Crystal record: Au2Ag3 (Immm)

The starting structure is a calculated one from the Alexandria database (agm003194882).

Structure relaxed by r2SCAN in our DFT code. Relaxed separately: PBEsol (our DFT code), the machine-learned potential SevenNet-l3i5 and TM (VASP).

Computing times, on virtual CPUs of a shared AMD EPYC server
Method | k-points | One run
r2SCAN (our DFT code) | 14×14×14 | 2.3 min on 2 CPUs
r2SCAN (VASP) | 14×14×14 | not given
PBEsol (our DFT code) | 14×14×14 | 1.8 min on 1 CPU
r2SCAN (our DFT code, second run) | 14×14×14 | 96 s on 1 CPU
TM (VASP) | 14×14×14 | not given
HSE06 (our DFT code) | 11×11×11 | 32 s on 16 CPUs
SevenNet-l3i5 | n/a | under 1 s on 1 CPU
One run is the wall time to compute the 5-atom cell from scratch, at fixed geometry with those k-points, plus any analysis of its bands, orbitals and charges, which differs between methods.

TM is Tao and Mo's meta-GGA, which comes from an expansion of the density matrix. The density of states is a broadened average over interpolated bands, and can be 20% or more from the value at the Fermi level itself.

The crystal is orthorhombic (Immm). Its primitive cell in JSON:
{"lattice_angstrom": [[-2.8959, 0.0, 0.0], [0.0, 4.129, 0.0], [1.448, -2.0645, -7.2566]], "species": ["Ag", "Ag", "Ag", "Au", "Au"], "fractional": [[0.0, 0.0, 0.0], [0.7999, 0.7999, 0.5998], [0.2001, 0.2001, 0.4002], [0.6007, 0.6007, 0.2015], [0.3993, 0.3993, 0.7985]]}

At 0 K, r2SCAN finds no imaginary vibration at the zone centre.

Property | Method and value
Formation energy (eV/atom) | r2SCAN gives −0.072, PBEsol gives −0.054, SevenNet-l3i5 gives −0.048, TM gives −0.054
Volume per atom (Å³) | r2SCAN gives 17.35, PBEsol gives 16.75, SevenNet-l3i5 gives 18.09, TM gives 16.87
Bulk modulus (GPa) | PBEsol gives 141, SevenNet-l3i5 gives 109
Density of states at E_F (states/eV per atom) | r2SCAN gives 0.25, PBEsol gives 0.26, TM gives 0.26
Shear modulus (GPa) | PBEsol gives 36, SevenNet-l3i5 gives 20
Debye temperature from elasticity (K) | PBEsol gives 210, SevenNet-l3i5 gives 159
Highest phonon at Γ (cm⁻¹) | r2SCAN gives 149, PBEsol gives 161, SevenNet-l3i5 gives 141

It has no band gap in r2SCAN. It has none in HSE06 either.